Relaxed structures: TiPdNi4

One point defect at a time was put into TiPdNi4: Pd-on-Ti antisite; Pd vacancy; Ti-on-Pd antisite. The perfect cell has 24 atoms. Its lattice was held, and the atoms relaxed.

TiPdNi4 (F-43m), relaxed in r2SCAN+rVV10:
{"group": "F-43m", "cell": {"a": 6.57}, "sites": [["Ni", "16e", 0.1247, 0.1247, 0.3753], ["Pd", "4d", 0.25, 0.25, 0.75], ["Ti", "4a", 0, 0, 0]]}

A neutral Pd-on-Ti antisite in TiPdNi4 (F-43m), 24-atom cell, relaxed in r2SCAN:
{"group": "P-43m", "cell": {"a": 6.592}, "sites": [["Ni", "4e", 0.3751, 0.3751, 0.3751], ["Ni", "12i", 0.1257, 0.1257, 0.3764], ["Pd", "1a", 0, 0, 0], ["Pd", "4e", 0.2526, 0.2526, 0.7474], ["Ti", "3c", 0, 0.5, 0.5]]}

A neutral Pd-on-Ti antisite in TiPdNi4 (F-43m), 24-atom cell, relaxed in PBEsol:
{"group": "P-43m", "cell": {"a": 6.568}, "sites": [["Ni", "4e", 0.3751, 0.3751, 0.3751], ["Ni", "12i", 0.1257, 0.1257, 0.3763], ["Pd", "1a", 0, 0, 0], ["Pd", "4e", 0.2523, 0.2523, 0.7477], ["Ti", "3c", 0, 0.5, 0.5]]}

A neutral Pd-on-Ti antisite in TiPdNi4 (F-43m), 24-atom cell, relaxed in r2SCAN+rVV10:
{"group": "P-43m", "cell": {"a": 6.57}, "sites": [["Ni", "4e", 0.3751, 0.3751, 0.3751], ["Ni", "12i", 0.1257, 0.1257, 0.3764], ["Pd", "1a", 0, 0, 0], ["Pd", "4e", 0.2524, 0.2524, 0.7476], ["Ti", "3c", 0, 0.5, 0.5]]}

A neutral Pd vacancy in TiPdNi4 (F-43m), 24-atom cell, relaxed in r2SCAN:
{"group": "P-43m", "cell": {"a": 6.592}, "sites": [["Ni", "4e", 0.1259, 0.1259, 0.1259], ["Ni", "12i", 0.1258, 0.3755, 0.3755], ["Pd", "3d", 0, 0, 0.5], ["Ti", "4e", 0.2518, 0.2518, 0.7482]]}

A neutral Pd vacancy in TiPdNi4 (F-43m), 24-atom cell, relaxed in PBEsol:
{"group": "P-43m", "cell": {"a": 6.568}, "sites": [["Ni", "4e", 0.1258, 0.1258, 0.1258], ["Ni", "12i", 0.1255, 0.3753, 0.3753], ["Pd", "3d", 0, 0, 0.5], ["Ti", "4e", 0.2515, 0.2515, 0.7485]]}

A neutral Pd vacancy in TiPdNi4 (F-43m), 24-atom cell, relaxed in r2SCAN+rVV10:
{"group": "P-43m", "cell": {"a": 6.57}, "sites": [["Ni", "4e", 0.1259, 0.1259, 0.1259], ["Ni", "12i", 0.1261, 0.3755, 0.3755], ["Pd", "3d", 0, 0, 0.5], ["Ti", "4e", 0.2521, 0.2521, 0.7479]]}

A neutral Ti-on-Pd antisite in TiPdNi4 (F-43m), 24-atom cell, relaxed in r2SCAN:
{"group": "P-43m", "cell": {"a": 6.592}, "sites": [["Ni", "4e", 0.1264, 0.1264, 0.1264], ["Ni", "12i", 0.1296, 0.3774, 0.3774], ["Pd", "3d", 0, 0, 0.5], ["Ti", "1b", 0.5, 0.5, 0.5], ["Ti", "4e", 0.2394, 0.2394, 0.7606]]}

A neutral Ti-on-Pd antisite in TiPdNi4 (F-43m), 24-atom cell, relaxed in PBEsol:
{"group": "P-43m", "cell": {"a": 6.568}, "sites": [["Ni", "4e", 0.1263, 0.1263, 0.1263], ["Ni", "12i", 0.1292, 0.3772, 0.3772], ["Pd", "3d", 0, 0, 0.5], ["Ti", "1b", 0.5, 0.5, 0.5], ["Ti", "4e", 0.2396, 0.2396, 0.7604]]}

A neutral Ti-on-Pd antisite in TiPdNi4 (F-43m), 24-atom cell, relaxed in r2SCAN+rVV10:
{"group": "P-43m", "cell": {"a": 6.57}, "sites": [["Ni", "4e", 0.1264, 0.1264, 0.1264], ["Ni", "12i", 0.1295, 0.3773, 0.3773], ["Pd", "3d", 0, 0, 0.5], ["Ti", "1b", 0.5, 0.5, 0.5], ["Ti", "4e", 0.2396, 0.2396, 0.7604]]}
